Relaxed structures: Pd8ZnIn2

Films of Pd8ZnIn2 with (110) faces were cut to different thicknesses. Each has the bulk's composition, and bare surfaces. Indices refer to the conventional cell of the ordered crystal (C2/m). The in-plane lattice was held at the bulk's, and all atoms relaxed.

Pd8ZnIn2 (C2/m), relaxed in PBEsol:
{"group": "C2/m", "cell": {"a": 13.96, "b": 4.068, "c": 6.174, "beta": 106.17}, "sites": [["In", "4i", 0.2201, 0.5, 0.6573], ["Pd", "4i", 0.038, 0.5, 0.7306], ["Pd", "4i", 0.0916, 0, 0.449], ["Pd", "4i", 0.1409, 0.5, 0.1871], ["Pd", "4i", 0.1725, 0, 0.9112], ["Zn", "2a", 0, 0, 0]]}

The (110) surface of Pd8ZnIn2 (C2/m), 3.9 Å film, relaxed in r2SCAN:
11
Lattice="6.2043 -0.0017 0 -1.9555 7.0479 0 0 0 16.5965" pbc="T T F"
Pd 1.787 0.107 6.751
In 1.076 4.768 7.072
Pd 3.63 5.808 7.085
Pd 4.978 3.464 7.525
Pd 2.404 2.398 7.968
Zn 0 1.188 8.298
Pd 1.845 7.024 8.629
Pd -0.73 5.958 9.071
Pd 0.618 3.615 9.512
In 3.172 4.654 9.524
Pd 4.417 2.267 9.845

The (110) surface of Pd8ZnIn2 (C2/m), 3.9 Å film, relaxed in PBEsol:
11
Lattice="6.1738 -0.0002 0 -1.9443 7.0056 0 0 0 16.5965" pbc="T T F"
Pd 1.781 0.098 6.764
In 1.09 4.724 7.07
Pd 3.615 5.822 7.114
Pd 4.918 3.487 7.545
Pd 2.417 2.364 7.966
Zn 0 1.181 8.298
Pd 1.812 7.003 8.631
Pd -0.689 5.88 9.052
Pd 0.614 3.546 9.483
In 3.14 4.644 9.527
Pd 4.393 2.263 9.833

The (110) surface of Pd8ZnIn2 (C2/m), 7.8 Å film, relaxed in r2SCAN:
22
Lattice="6.2043 -0.0017 0 -1.9555 7.0479 0 0 0 20.489" pbc="T T F"
Pd 1.645 0.16 6.693
In 0.964 4.84 7.086
Pd 3.545 5.671 7.057
Pd 5.016 3.309 7.678
Pd 2.292 2.56 7.822
Zn -0.038 1.138 8.389
Pd 3.729 0.164 8.519
Pd -0.725 5.932 8.988
In 3.193 4.545 9.439
Pd 0.624 3.633 9.738
Pd 4.393 2.26 10.179
Pd 1.81 1.302 10.311
Pd 3.624 6.977 10.751
In 1.054 6.065 11.05
Pd -1.232 4.679 11.501
Pd 2.474 3.398 11.97
Zn 0.037 2.425 12.1
Pd 3.912 1.002 12.667
Pd 1.188 0.253 12.812
Pd 0.703 4.939 13.432
In 3.284 5.77 13.403
Pd 4.558 3.403 13.796

The (110) surface of Pd8ZnIn2 (C2/m), 7.8 Å film, relaxed in PBEsol:
22
Lattice="6.1738 -0.0002 0 -1.9443 7.0056 0 0 0 20.489" pbc="T T F"
Pd 1.682 0.151 6.734
In 1 4.788 7.108
Pd 3.565 5.705 7.077
Pd 4.982 3.334 7.696
Pd 2.32 2.506 7.887
Zn -0.03 1.15 8.394
Pd 3.72 0.143 8.56
Pd -0.701 5.897 9.009
In 3.165 4.558 9.429
Pd 0.609 3.582 9.736
Pd 4.354 2.263 10.152
Pd 1.819 1.279 10.337
Pd 3.62 6.966 10.753
In 1.064 5.99 11.06
Pd -1.243 4.652 11.48
Pd 2.454 3.399 11.929
Zn 0.03 2.392 12.095
Pd 3.854 1.036 12.602
Pd 1.192 0.208 12.793
Pd 0.665 4.843 13.412
In 3.229 5.76 13.381
Pd 4.491 3.392 13.755

The (110) surface of Pd8ZnIn2 (C2/m), 11.7 Å film, relaxed in r2SCAN:
33
Lattice="6.2043 -0.0017 0 -1.9555 7.0479 0 0 0 24.3816" pbc="T T F"
Pd 1.675 0.146 6.666
Pd 3.568 5.721 7.02
In 0.99 4.823 7.063
Pd 5.023 3.317 7.615
Pd 2.312 2.522 7.831
Zn -0.024 1.135 8.37
Pd 3.734 0.127 8.52
Pd -0.706 5.933 8.98
In 3.222 4.561 9.374
Pd 0.6 3.589 9.69
Pd 4.397 2.251 10.104
Pd 1.816 1.291 10.342
Pd 3.609 6.945 10.761
In 1.035 6.008 11.061
Pd -1.212 4.592 11.545
Pd 2.41 3.575 11.826
Zn -0.001 2.376 12.191
Pd 3.793 1.175 12.556
Pd 1.21 0.159 12.837
In 3.212 5.79 13.321
Pd 0.639 4.853 13.62
Pd 4.387 3.459 14.04
Pd 1.806 2.499 14.278
Pd 5.603 1.161 14.691
In 2.981 0.189 15.008
Pd -1.251 5.866 15.402
Pd 2.469 4.623 15.862
Zn 0.023 3.616 16.012
Pd 3.891 2.229 16.551
Pd 1.18 1.433 16.766
In 3.258 6.975 17.319
Pd 0.679 6.077 17.361
Pd 4.528 4.604 17.715

The (110) surface of Pd8ZnIn2 (C2/m), 11.7 Å film, relaxed in PBEsol:
33
Lattice="6.1738 -0.0002 0 -1.9443 7.0056 0 0 0 24.3816" pbc="T T F"
Pd 1.701 0.15 6.728
In 1.018 4.785 7.106
Pd 3.58 5.745 7.069
Pd 4.988 3.347 7.669
Pd 2.332 2.489 7.907
Zn -0.024 1.15 8.393
Pd 3.719 0.126 8.572
Pd -0.688 5.901 9.016
In 3.192 4.573 9.402
Pd 0.592 3.557 9.719
Pd 4.359 2.257 10.114
Pd 1.816 1.28 10.37
Pd 3.608 6.941 10.776
In 1.044 5.964 11.083
Pd -1.214 4.577 11.543
Pd 2.408 3.541 11.834
Zn 0 2.362 12.191
Pd 3.765 1.182 12.548
Pd 1.214 0.147 12.839
In 3.185 5.765 13.299
Pd 0.621 4.788 13.605
Pd 4.358 3.443 14.012
Pd 1.815 2.467 14.267
Pd 5.581 1.166 14.663
In 2.982 0.15 14.98
Pd -1.256 5.828 15.366
Pd 2.455 4.598 15.81
Zn 0.024 3.573 15.988
Pd 3.842 2.234 16.475
Pd 1.186 1.376 16.713
Pd 0.649 5.983 17.313
In 3.211 6.944 17.275
Pd 4.473 4.573 17.654
